In5Al2As4P3 (R3m)

This crystal was derived from In5Al2As4Sb3 (R3m; itself made from InAs by substitution) by replacing Sb by P.

Method
Our DFT code relaxed the cell in r2SCAN, with our DFT code's soft PAW datasets, plane waves to 500 eV, Gaussian smearing of 0.1 eV. That geometry also served for the hybrid HSE06 (our DFT code) and the hybrid HISS+SOC (our DFT code). A copy was also relaxed with PBEsol (our DFT code).

Computing times, on virtual CPUs of a shared AMD EPYC server
Method | k-points | One run
r2SCAN (our DFT code) | 9×9×9 | 4.7 min on 2 CPUs
r2SCAN (VASP) | 9×9×9 | not given
PBEsol (our DFT code) | 9×9×9 | 3.1 min on 2 CPUs
MGGAC (VASP) | 9×9×9 | not given
HISS+SOC (our DFT code) | 5×5×5 | 5.1 min on 16 CPUs
HSE06 (our DFT code) | 5×5×5 | 70 s on 8 CPUs
One run is the wall time to compute the 14-atom cell from scratch, at fixed geometry with those k-points, plus any analysis of its bands, orbitals and charges, which differs between methods.

The formation energy's elemental references include orthorhombic P. HISS is a doubly range-separated hybrid on PBE, with exact exchange only at middle range.

Structure
The crystal is trigonal (R3m). Its primitive cell in extended XYZ format, in Å:
14
Lattice="-4.1667 0 0 2.0833 -3.6084 0 2.0833 1.2028 23.8875" pbc="T T T"
Al 0 -2.406 16.002
Al -2.083 -1.203 9.54
As 0 0 0.08
As 0 0 20.367
As 2.083 -1.203 16.745
As -2.083 -1.203 7.095
In 0 0 22.996
In 2.083 -1.203 19.392
In 0 0 12.773
In 0 -2.406 6.122
In 0 0 2.713
P 0 -2.406 13.64
P 0 0 10.202
P 0 -2.406 3.573

Properties
Property | Method and value
Band gap (eV) | r2SCAN gives 0.76, HSE06 gives 1.05, PBEsol gives 0.27, HISS+SOC gives 1.26
Formation energy (eV/atom) | r2SCAN gives −0.441, PBEsol gives −0.261
Volume per atom (Å³) | r2SCAN gives 25.65, PBEsol gives 25.40
Harmonic-mean electron mass (m_e) | r2SCAN gives 0.072
Harmonic-mean hole mass (m_e) | r2SCAN gives 0.18

In r2SCAN the gap is direct; the valence edge is mainly As p. MGGAC in the program VASP disagrees on the band gap, giving 1.58 eV.

Stability
At 0 K, the machine-learned potential SevenNet-l3i5 finds no imaginary vibration in a supercell of 56 atoms.